Relaxed structures: MoNi2Al

In MoNi2Al, every Al atom was replaced by Ga or Ru. Each began in the structure of MoNi2Al, and the atoms and the lattice relaxed within its symmetry.

MoNi2Al (P4/mmm), relaxed in BEEF-vdW (VASP):
{"group": "P4/mmm", "cell": {"a": 2.71, "c": 6.916}, "sites": [["Al", "1d", 0.5, 0.5, 0.5], ["Mo", "1c", 0.5, 0.5, 0], ["Ni", "2g", 0, 0, 0.2717]]}

MoNi2Al (P4/mmm), relaxed in r2SCAN+SOC (our DFT code):
{"group": "P4/mmm", "cell": {"a": 2.68, "c": 6.831}, "sites": [["Al", "1d", 0.5, 0.5, 0.5], ["Mo", "1c", 0.5, 0.5, 0], ["Ni", "2g", 0, 0, 0.2726]]}

MoNi2Al (P4/mmm), relaxed in HSE06 (our DFT code):
{"group": "P4/mmm", "cell": {"a": 2.654, "c": 6.9}, "sites": [["Al", "1d", 0.5, 0.5, 0.5], ["Mo", "1c", 0.5, 0.5, 0], ["Ni", "2g", 0, 0, 0.2735]]}

MoNi2Al (P4/mmm), relaxed in BLYP (SIESTA):
{"group": "P4/mmm", "cell": {"a": 2.74, "c": 6.988}, "sites": [["Al", "1d", 0.5, 0.5, 0.5], ["Mo", "1c", 0.5, 0.5, 0], ["Ni", "2g", 0, 0, 0.2718]]}

MoNi2Ga (P4/mmm), relaxed in BEEF-vdW (VASP):
{"group": "P4/mmm", "cell": {"a": 2.706, "c": 7.03}, "sites": [["Ga", "1d", 0.5, 0.5, 0.5], ["Mo", "1c", 0.5, 0.5, 0], ["Ni", "2g", 0, 0, 0.2658]]}

MoNi2Ga (P4/mmm), relaxed in r2SCAN+SOC (our DFT code):
{"group": "P4/mmm", "cell": {"a": 2.673, "c": 6.921}, "sites": [["Ga", "1d", 0.5, 0.5, 0.5], ["Mo", "1c", 0.5, 0.5, 0], ["Ni", "2g", 0, 0, 0.2682]]}

MoNi2Ga (P4/mmm), relaxed in HSE06 (our DFT code):
{"group": "P4/mmm", "cell": {"a": 2.65, "c": 6.999}, "sites": [["Ga", "1d", 0.5, 0.5, 0.5], ["Mo", "1c", 0.5, 0.5, 0], ["Ni", "2g", 0, 0, 0.2672]]}

MoNi2Ga (P4/mmm), relaxed in BLYP (SIESTA):
{"group": "P4/mmm", "cell": {"a": 2.742, "c": 7.096}, "sites": [["Ga", "1d", 0.5, 0.5, 0.5], ["Mo", "1c", 0.5, 0.5, 0], ["Ni", "2g", 0, 0, 0.2631]]}

MoNi2Ru (P4/mmm), relaxed in PBEsol (our DFT code):
{"group": "P4/mmm", "cell": {"a": 2.567, "c": 7.496}, "sites": [["Mo", "1c", 0.5, 0.5, 0], ["Ni", "2g", 0, 0, 0.2572], ["Ru", "1d", 0.5, 0.5, 0.5]]}

MoNi2Ru (P4/mmm), relaxed in BEEF-vdW (VASP):
{"group": "P4/mmm", "cell": {"a": 2.609, "c": 7.617}, "sites": [["Mo", "1c", 0.5, 0.5, 0], ["Ni", "2g", 0, 0, 0.2564], ["Ru", "1d", 0.5, 0.5, 0.5]]}

MoNi2Ru (P4/mmm), relaxed in LDA (GPAW):
{"group": "P4/mmm", "cell": {"a": 2.547, "c": 7.408}, "sites": [["Mo", "1c", 0.5, 0.5, 0], ["Ni", "2g", 0, 0, 0.2571], ["Ru", "1d", 0.5, 0.5, 0.5]]}

MoNi2Ru (P4/mmm), relaxed in r2SCAN+SOC (our DFT code):
{"group": "P4/mmm", "cell": {"a": 2.575, "c": 7.547}, "sites": [["Mo", "1c", 0.5, 0.5, 0], ["Ni", "2g", 0, 0, 0.2577], ["Ru", "1d", 0.5, 0.5, 0.5]]}

MoNi2Ru (P4/mmm), relaxed in HSE06 (our DFT code):
{"group": "P4/mmm", "cell": {"a": 2.552, "c": 7.568}, "sites": [["Mo", "1c", 0.5, 0.5, 0], ["Ni", "2g", 0, 0, 0.2577], ["Ru", "1d", 0.5, 0.5, 0.5]]}

MoNi2Ru (P4/mmm), relaxed in BLYP (SIESTA):
{"group": "P4/mmm", "cell": {"a": 2.639, "c": 7.689}, "sites": [["Mo", "1c", 0.5, 0.5, 0], ["Ni", "2g", 0, 0, 0.2549], ["Ru", "1d", 0.5, 0.5, 0.5]]}

MoNi2Ga (P4/mmm), held on the lattice of MoNi2Al, relaxed in r2SCAN (our DFT code):
{"group": "P4/mmm", "cell": {"a": 2.68, "c": 6.831}, "sites": [["Ga", "1d", 0.5, 0.5, 0.5], ["Mo", "1c", 0.5, 0.5, 0], ["Ni", "2g", 0, 0, 0.2692]]}

MoNi2Ga (P4/mmm), held on the lattice of MoNi2Al, relaxed in PBEsol (our DFT code):
{"group": "P4/mmm", "cell": {"a": 2.672, "c": 6.818}, "sites": [["Ga", "1d", 0.5, 0.5, 0.5], ["Mo", "1c", 0.5, 0.5, 0], ["Ni", "2g", 0, 0, 0.2671]]}

MoNi2Ga (P4/mmm), held on the lattice of MoNi2Al, relaxed in BEEF-vdW (VASP):
{"group": "P4/mmm", "cell": {"a": 2.71, "c": 6.916}, "sites": [["Ga", "1d", 0.5, 0.5, 0.5], ["Mo", "1c", 0.5, 0.5, 0], ["Ni", "2g", 0, 0, 0.267]]}

MoNi2Ga (P4/mmm), held on the lattice of MoNi2Al, relaxed in LDA (GPAW):
{"group": "P4/mmm", "cell": {"a": 2.65, "c": 6.742}, "sites": [["Ga", "1d", 0.5, 0.5, 0.5], ["Mo", "1c", 0.5, 0.5, 0], ["Ni", "2g", 0, 0, 0.2667]]}

MoNi2Ga (P4/mmm), held on the lattice of MoNi2Al, relaxed in r2SCAN+SOC (our DFT code):
{"group": "P4/mmm", "cell": {"a": 2.68, "c": 6.831}, "sites": [["Ga", "1d", 0.5, 0.5, 0.5], ["Mo", "1c", 0.5, 0.5, 0], ["Ni", "2g", 0, 0, 0.2692]]}

MoNi2Ga (P4/mmm), held on the lattice of MoNi2Al, relaxed in HSE06 (our DFT code):
{"group": "P4/mmm", "cell": {"a": 2.654, "c": 6.9}, "sites": [["Ga", "1d", 0.5, 0.5, 0.5], ["Mo", "1c", 0.5, 0.5, 0], ["Ni", "2g", 0, 0, 0.2683]]}

MoNi2Ga (P4/mmm), held on the lattice of MoNi2Al, relaxed in BLYP (SIESTA):
{"group": "P4/mmm", "cell": {"a": 2.74, "c": 6.987}, "sites": [["Ga", "1d", 0.5, 0.5, 0.5], ["Mo", "1c", 0.5, 0.5, 0], ["Ni", "2g", 0, 0, 0.2643]]}
